HfZrMoN3 (P63mc)

The starting structure is that of HfN (P6_3/mmc), with 1/3 of the Hf replaced by Zr and 1/3 of the Hf replaced by Mo in one ordered arrangement.

Our DFT code relaxed the cell in r2SCAN, with our DFT code's soft PAW datasets, plane waves to 500 eV, Gaussian smearing of 0.1 eV. That geometry also served for the hybrid HSE06 (our DFT code). A copy was also relaxed with PBEsol (our DFT code) and the machine-learned potential PET-OMat-S.

Computing times, on virtual CPUs of a shared AMD EPYC server
Method | k-points | One run
r2SCAN (our DFT code) | 12×12×2 | 92 s on 1 CPU
PBEsol (our DFT code) | 12×12×2 | 55 s on 1 CPU
LAK (VASP) | 12×12×2 | not given
OFR2 (VASP) | 12×12×2 | not given
HSE06 (our DFT code) | 11×11×2 | 87 s on 6 CPUs
HISS (our DFT code) | 11×11×2 | 81 s on 6 CPUs
PET-OMat-S | n/a | under 1 s on 1 CPU
PBEsol+DMFT (w2dynamics) | 14×14×2 | not given
One run is the wall time to compute the 12-atom cell from scratch, at fixed geometry with those k-points, plus any analysis of its bands, orbitals and charges, which differs between methods. DMFT's k-points and times are for primitive cells, which can have fewer atoms, and one run covers its bands and all the iterations of its loop.

HSE06 tends to make a metal's bands too wide and its moments too large, so a GGA is often nearer to measurement. The density of states is a broadened average over interpolated bands, and can be 20% or more from the value at the Fermi level itself.

data_HfZrMoN3
_symmetry_space_group_name_H-M 'P63mc'
_symmetry_Int_Tables_number 186
_cell_length_a 3.05
_cell_length_b 3.05
_cell_length_c 16.635
_cell_angle_alpha 90
_cell_angle_beta 90
_cell_angle_gamma 120
loop_
_atom_site_label
_atom_site_fract_x
_atom_site_fract_y
_atom_site_fract_z
N1 0 0 0.0062
N2 0 0 0.1631
N3 0 0 0.3315
Zr1 0.3333 0.6667 0.4152
Mo1 0.3333 0.6667 0.083
Hf1 0.6667 0.3333 0.2509

Property | r2SCAN | HSE06 | PBEsol | PET-OMat-S
Formation energy (eV/atom) | −1.259 | n/a | −1.290 | −1.192
Volume per atom (Å³) | 11.17 | n/a | 10.94 | 11.20
Bulk modulus (GPa) | n/a | n/a | 293 | 260
Density of states within 0.4 eV of E_F (states/eV per atom) | 0.46 | 0.39 | 0.46 | n/a
Shear modulus (GPa) | n/a | n/a | 121 | 116
Debye temperature from elasticity (K) | n/a | n/a | 515 | 504

It has no band gap in r2SCAN, and the states at the Fermi level are mainly Mo d, Hf d and Zr d. It has none in HSE06 or HISS either. Dynamical mean-field theory (PBEsol+DMFT in w2dynamics; U = 3.7 eV and J = 0.53 eV on Mo d; a static U of 6 eV on N p) describes the paramagnet at 600 K. Such results depend on U and J, and some true Mott insulators stay metals. The paramagnet is a Fermi liquid. It has a mass enhancement of 1.1 and no large unscreened d moment.

At 0 K, r2SCAN finds no imaginary vibration in a supercell of 600 atoms.